Relaxed structures: In3AlP3As

Biaxial strain was applied to In3AlP3As in the (010) plane. Positive strain is tensile. Indices refer to the conventional cell of the ordered crystal (Amm2). The atoms and the rest of the lattice relaxed, so that the only stress is the imposed one.

In3AlP3As (Amm2), relaxed in r2SCAN+D3(BJ)-ATM (our DFT code):
{"group": "Amm2", "cell": {"a": 4.125, "b": 8.226, "c": 11.649}, "sites": [["Al", "2a", 0, 0, 0.9958], ["As", "2b", 0.5, 0, 0.1143], ["In", "2a", 0, 0, 0.4999], ["In", "4e", 0.5, 0.2471, 0.7522], ["P", "2b", 0.5, 0, 0.6246], ["P", "4d", 0, 0.2394, 0.8805]]}

In3AlP3As (Amm2), relaxed in SCAN+rVV10 (VASP):
{"group": "Amm2", "cell": {"a": 4.128, "b": 8.221, "c": 11.622}, "sites": [["Al", "2a", 0, 0, 0.9938], ["As", "2b", 0.5, 0, 0.1126], ["In", "2a", 0, 0, 0.5021], ["In", "4e", 0.5, 0.249, 0.7525], ["P", "2b", 0.5, 0, 0.6259], ["P", "4d", 0, 0.2416, 0.8803]]}

In3AlP3As (Amm2), -2.4% biaxial strain in the (010) plane, relaxed in r2SCAN (our DFT code):
{"group": "Amm2", "cell": {"a": 4.041, "b": 8.401, "c": 11.411}, "sites": [["Al", "2a", 0, 0, 0.9956], ["As", "2b", 0.5, 0, 0.117], ["In", "2a", 0, 0, 0.4964], ["In", "4e", 0.5, 0.246, 0.7503], ["P", "2b", 0.5, 0, 0.6252], ["P", "4d", 0, 0.2384, 0.8825]]}

In3AlP3As (Amm2), -2.4% biaxial strain in the (010) plane, relaxed in PBEsol (our DFT code):
{"group": "Amm2", "cell": {"a": 4.027, "b": 8.378, "c": 11.36}, "sites": [["Al", "2a", 0, 0, 0.9953], ["As", "2b", 0.5, 0, 0.1173], ["In", "2a", 0, 0, 0.4965], ["In", "4e", 0.5, 0.246, 0.7503], ["P", "2b", 0.5, 0, 0.6254], ["P", "4d", 0, 0.239, 0.8825]]}

In3AlP3As (Amm2), -2.4% biaxial strain in the (010) plane, relaxed in r2SCAN+D3(BJ)-ATM (our DFT code):
{"group": "Amm2", "cell": {"a": 4.026, "b": 8.375, "c": 11.369}, "sites": [["Al", "2a", 0, 0, 0.9957], ["As", "2b", 0.5, 0, 0.1171], ["In", "2a", 0, 0, 0.4962], ["In", "4e", 0.5, 0.246, 0.7503], ["P", "2b", 0.5, 0, 0.6252], ["P", "4d", 0, 0.2383, 0.8826]]}

In3AlP3As (Amm2), -2.4% biaxial strain in the (010) plane, relaxed in SCAN+rVV10 (VASP):
{"group": "Amm2", "cell": {"a": 4.029, "b": 8.363, "c": 11.346}, "sites": [["Al", "2a", 0, 0, 0.9963], ["As", "2b", 0.5, 0, 0.1181], ["In", "2a", 0, 0, 0.4951], ["In", "4e", 0.5, 0.2448, 0.7504], ["P", "2b", 0.5, 0, 0.6244], ["P", "4d", 0, 0.2382, 0.8827]]}

In3AlP3As (Amm2), -1.2% biaxial strain in the (010) plane, relaxed in r2SCAN (our DFT code):
{"group": "Amm2", "cell": {"a": 4.09, "b": 8.325, "c": 11.551}, "sites": [["Al", "2a", 0, 0, 0.9957], ["As", "2b", 0.5, 0, 0.1156], ["In", "2a", 0, 0, 0.4983], ["In", "4e", 0.5, 0.2465, 0.7513], ["P", "2b", 0.5, 0, 0.6249], ["P", "4d", 0, 0.2389, 0.8814]]}

In3AlP3As (Amm2), -1.2% biaxial strain in the (010) plane, relaxed in PBEsol (our DFT code):
{"group": "Amm2", "cell": {"a": 4.077, "b": 8.298, "c": 11.5}, "sites": [["Al", "2a", 0, 0, 0.9955], ["As", "2b", 0.5, 0, 0.1158], ["In", "2a", 0, 0, 0.4984], ["In", "4e", 0.5, 0.2465, 0.7514], ["P", "2b", 0.5, 0, 0.625], ["P", "4d", 0, 0.2395, 0.8813]]}

In3AlP3As (Amm2), -1.2% biaxial strain in the (010) plane, relaxed in r2SCAN+D3(BJ)-ATM (our DFT code):
{"group": "Amm2", "cell": {"a": 4.076, "b": 8.298, "c": 11.509}, "sites": [["Al", "2a", 0, 0, 0.9958], ["As", "2b", 0.5, 0, 0.1156], ["In", "2a", 0, 0, 0.4981], ["In", "4e", 0.5, 0.2465, 0.7513], ["P", "2b", 0.5, 0, 0.6249], ["P", "4d", 0, 0.2388, 0.8815]]}

In3AlP3As (Amm2), -1.2% biaxial strain in the (010) plane, relaxed in SCAN+rVV10 (VASP):
{"group": "Amm2", "cell": {"a": 4.078, "b": 8.283, "c": 11.486}, "sites": [["Al", "2a", 0, 0, 0.9954], ["As", "2b", 0.5, 0, 0.1156], ["In", "2a", 0, 0, 0.4983], ["In", "4e", 0.5, 0.2465, 0.7515], ["P", "2b", 0.5, 0, 0.625], ["P", "4d", 0, 0.2399, 0.8814]]}

In3AlP3As (Amm2), +1.2% biaxial strain in the (010) plane, relaxed in r2SCAN (our DFT code):
{"group": "Amm2", "cell": {"a": 4.19, "b": 8.193, "c": 11.832}, "sites": [["Al", "2a", 0, 0, 0.9957], ["As", "2b", 0.5, 0, 0.1132], ["In", "2a", 0, 0, 0.5014], ["In", "4e", 0.5, 0.2474, 0.7529], ["P", "2b", 0.5, 0, 0.6243], ["P", "4d", 0, 0.2399, 0.8797]]}

In3AlP3As (Amm2), +1.2% biaxial strain in the (010) plane, relaxed in PBEsol (our DFT code):
{"group": "Amm2", "cell": {"a": 4.176, "b": 8.159, "c": 11.779}, "sites": [["Al", "2a", 0, 0, 0.9958], ["As", "2b", 0.5, 0, 0.1135], ["In", "2a", 0, 0, 0.5014], ["In", "4e", 0.5, 0.2473, 0.7531], ["P", "2b", 0.5, 0, 0.6243], ["P", "4d", 0, 0.2404, 0.8794]]}

In3AlP3As (Amm2), +1.2% biaxial strain in the (010) plane, relaxed in r2SCAN+D3(BJ)-ATM (our DFT code):
{"group": "Amm2", "cell": {"a": 4.175, "b": 8.162, "c": 11.789}, "sites": [["Al", "2a", 0, 0, 0.9958], ["As", "2b", 0.5, 0, 0.1131], ["In", "2a", 0, 0, 0.5014], ["In", "4e", 0.5, 0.2475, 0.753], ["P", "2b", 0.5, 0, 0.6244], ["P", "4d", 0, 0.2399, 0.8797]]}

In3AlP3As (Amm2), +1.2% biaxial strain in the (010) plane, relaxed in SCAN+rVV10 (VASP):
{"group": "Amm2", "cell": {"a": 4.177, "b": 8.161, "c": 11.765}, "sites": [["Al", "2a", 0, 0, 0.994], ["As", "2b", 0.5, 0, 0.1117], ["In", "2a", 0, 0, 0.5033], ["In", "4e", 0.5, 0.2493, 0.7532], ["P", "2b", 0.5, 0, 0.6255], ["P", "4d", 0, 0.2418, 0.8795]]}

In3AlP3As (Amm2), +2.4% biaxial strain in the (010) plane, relaxed in r2SCAN (our DFT code):
{"group": "Amm2", "cell": {"a": 4.239, "b": 8.137, "c": 11.972}, "sites": [["Al", "2a", 0, 0, 0.9956], ["As", "2b", 0.5, 0, 0.1123], ["In", "2a", 0, 0, 0.5026], ["In", "4e", 0.5, 0.2478, 0.7536], ["P", "2b", 0.5, 0, 0.6242], ["P", "4d", 0, 0.2403, 0.879]]}

In3AlP3As (Amm2), +2.4% biaxial strain in the (010) plane, relaxed in PBEsol (our DFT code):
{"group": "Amm2", "cell": {"a": 4.226, "b": 8.099, "c": 11.919}, "sites": [["Al", "2a", 0, 0, 0.9958], ["As", "2b", 0.5, 0, 0.1125], ["In", "2a", 0, 0, 0.5027], ["In", "4e", 0.5, 0.2477, 0.7538], ["P", "2b", 0.5, 0, 0.624], ["P", "4d", 0, 0.2408, 0.8787]]}

In3AlP3As (Amm2), +2.4% biaxial strain in the (010) plane, relaxed in r2SCAN+D3(BJ)-ATM (our DFT code):
{"group": "Amm2", "cell": {"a": 4.224, "b": 8.104, "c": 11.928}, "sites": [["Al", "2a", 0, 0, 0.9957], ["As", "2b", 0.5, 0, 0.1121], ["In", "2a", 0, 0, 0.5027], ["In", "4e", 0.5, 0.248, 0.7537], ["P", "2b", 0.5, 0, 0.6242], ["P", "4d", 0, 0.2404, 0.879]]}

In3AlP3As (Amm2), +2.4% biaxial strain in the (010) plane, relaxed in SCAN+rVV10 (VASP):
{"group": "Amm2", "cell": {"a": 4.227, "b": 8.107, "c": 11.905}, "sites": [["Al", "2a", 0, 0, 0.9953], ["As", "2b", 0.5, 0, 0.1121], ["In", "2a", 0, 0, 0.5029], ["In", "4e", 0.5, 0.2483, 0.7535], ["P", "2b", 0.5, 0, 0.6244], ["P", "4d", 0, 0.2412, 0.8791]]}

In3AlP3As (Amm2), +2.4% biaxial strain in the (010) plane, other dimensions held, relaxed in r2SCAN (our DFT code):
{"group": "Amm2", "cell": {"a": 4.239, "b": 8.256, "c": 11.972}, "sites": [["Al", "2a", 0, 0, 0.9955], ["As", "2b", 0.5, 0, 0.1133], ["In", "2a", 0, 0, 0.5017], ["In", "4e", 0.5, 0.2471, 0.753], ["P", "2b", 0.5, 0, 0.6243], ["P", "4d", 0, 0.2399, 0.8796]]}

In3AlP3As (Amm2), +2.4% biaxial strain in the (010) plane, other dimensions held, relaxed in PBEsol (our DFT code):
{"group": "Amm2", "cell": {"a": 4.226, "b": 8.225, "c": 11.919}, "sites": [["Al", "2a", 0, 0, 0.9956], ["As", "2b", 0.5, 0, 0.1136], ["In", "2a", 0, 0, 0.5017], ["In", "4e", 0.5, 0.247, 0.7531], ["P", "2b", 0.5, 0, 0.6242], ["P", "4d", 0, 0.2404, 0.8793]]}

In3AlP3As (Amm2), +2.4% biaxial strain in the (010) plane, other dimensions held, relaxed in r2SCAN+D3(BJ)-ATM (our DFT code):
{"group": "Amm2", "cell": {"a": 4.224, "b": 8.227, "c": 11.928}, "sites": [["Al", "2a", 0, 0, 0.9956], ["As", "2b", 0.5, 0, 0.1132], ["In", "2a", 0, 0, 0.5017], ["In", "4e", 0.5, 0.2473, 0.753], ["P", "2b", 0.5, 0, 0.6243], ["P", "4d", 0, 0.2399, 0.8796]]}

In3AlP3As (Amm2), +2.4% biaxial strain in the (010) plane, other dimensions held, relaxed in SCAN+rVV10 (VASP):
{"group": "Amm2", "cell": {"a": 4.227, "b": 8.22, "c": 11.905}, "sites": [["Al", "2a", 0, 0, 0.9944], ["As", "2b", 0.5, 0, 0.1123], ["In", "2a", 0, 0, 0.5028], ["In", "4e", 0.5, 0.2492, 0.7529], ["P", "2b", 0.5, 0, 0.6255], ["P", "4d", 0, 0.2415, 0.8797]]}
